Tetragonal Zr4Si4SeS3 from first principles

Zr4Si4SeS3 was derived from ZrSiS (P4/nmm) by replacing 25% of the S by Se in an ordered pattern.

Method
We optimised the atoms and lattice with plane-wave r2SCAN in VASP, keeping the symmetry. For comparison we relaxed it with PBEsol (VASP).

Computing times, on virtual CPUs of a shared AMD EPYC server
Method | k-points | One run
r2SCAN (VASP) | 5×5×5 | 4.3 min on 1 CPU
PBEsol (VASP) | 5×5×5 | 93 s on 1 CPU
mBJ (VASP) | 5×5×5 | 34 min on 1 CPU
SCAN+rVV10 (VASP) | 5×5×5 | 2.8 min on 2 CPUs
PBE0-1/3 (VASP) | 3×3×3 | 11 min on 6 CPUs
HSE06 (VASP) | 3×3×3 | 9.7 min on 6 CPUs
One run is the wall time to compute the 12-atom cell from scratch, at fixed geometry with those k-points, plus any analysis of its bands, orbitals and charges, which differs between methods.

The formation energy's elemental references include the S8 molecule. The thermal expansion is from quasi-harmonic theory to first order, for the perfect crystal. Against 74 measured crystals, r2SCAN's mean coefficient was typically 10% off, and one time in ten 30% or more. PBEsol's was no worse, at 9% and 21%. The phonons were computed in supercells, with k-meshes of their own. The learned potential's expansion is only a rough guide: typically 10% off PBEsol's, and at times a third or more. The heat capacity is that of harmonic phonons and any free electrons at the static lattice, with the work of expansion. Against 65 measured crystals, the heat capacity in r2SCAN or PBEsol was typically 1.5% off, and one time in ten 5% or more.

Structure
{"space_group": "I4mm (No. 107)", "abc_angstrom": [5.031, 5.031, 16.617], "angles": [90, 90, 90], "sites": [["Si", "8c", 0.2497, 0.2497, 0.2505], ["Se", "2a", 0, 0, 0.0581], ["S", "2a", 0, 0, 0.5637], ["S", "4b", 0, 0.5, 0.4365], ["Zr", "2a", 0, 0, 0.8811], ["Zr", "2a", 0, 0, 0.3828], ["Zr", "4b", 0, 0.5, 0.1196]]}

Properties
Property | Method and value
Formation energy (eV/atom) | r2SCAN gives −1.307, PBEsol gives −1.284
Volume per atom (Å³) | r2SCAN gives 17.53, PBEsol gives 16.98
Mean linear thermal expansion coefficient at 300 K (10⁻⁶/K) | r2SCAN gives 8.25, PBEsol gives 7.91
Heat capacity at constant pressure at 300 K (J/(K·mol of atoms)) | r2SCAN gives 22.4, PBEsol gives 22.3

It has no band gap in r2SCAN.

Stability
At 0 K, r2SCAN finds no imaginary vibration at the zone centre. Its r2SCAN energy of mixing from ZrSiS and ZrSiSe in the P4/nmm structure is +11 meV/atom.